Trigonal Pb2GeSi2 from first principles

This crystal was built from Sn2GeSi2 (R-3m; itself made from Si by substitution) by replacing Sn by Pb.

Method
Structure relaxed by r2SCAN in our DFT code. Relaxed separately: PBEsol (our DFT code) and the machine-learned potential PET-OMAD-S.

Computing times, on virtual CPUs of a shared AMD EPYC server
Method | k-points | One run
r2SCAN (our DFT code) | 8×8×8 | 2.4 min on 1 CPU
r2SCAN (VASP) | 8×8×8 | not given
PBEsol (our DFT code) | 8×8×8 | 80 s on 1 CPU
TM (VASP) | 8×8×8 | not given
TPSS (VASP) | 8×8×8 | not given
HSE06 (our DFT code) | 8×8×8 | 1.7 min on 16 CPUs
PET-OMAD-S | n/a | under 1 s on 1 CPU
One run is the wall time to compute the 10-atom cell from scratch, at fixed geometry with those k-points, plus any analysis of its bands, orbitals and charges, which differs between methods.

The cell's proportions changed by 48% as it relaxed. A machine-learned potential finds that this structure, once disturbed, distorts and gains at least 63 meV per atom. The density of states is a broadened average over interpolated bands, and can be 20% or more from the value at the Fermi level itself.

Properties
Property | Method and value
Formation energy (eV/atom) | r2SCAN gives 0.269, PBEsol gives 0.271, PET-OMAD-S gives 0.260
Volume per atom (Å³) | r2SCAN gives 28.08, PBEsol gives 26.76, PET-OMAD-S gives 26.55
Density of states at E_F (states/eV per atom) | r2SCAN gives 0.28, PBEsol gives 0.33

It has no band gap in r2SCAN, and the states at the Fermi level are mainly Pb p and Ge p. It has none in HSE06 either.

Stability
At 0 K, PBEsol finds a vibration that is very soft or unstable. In r2SCAN it is unstable against its elements.

Structure
{"space_group": "R-3m (No. 166, hexagonal axes)", "abc_angstrom": [3.744, 3.744, 69.393], "angles": [90, 90, 120], "sites": [["Si", "6c", 0, 0, 0.2701], ["Si", "6c", 0, 0, 0.0751], ["Ge", "6c", 0, 0, 0.1095], ["Pb", "6c", 0, 0, 0.3101], ["Pb", "6c", 0, 0, 0.4697]]}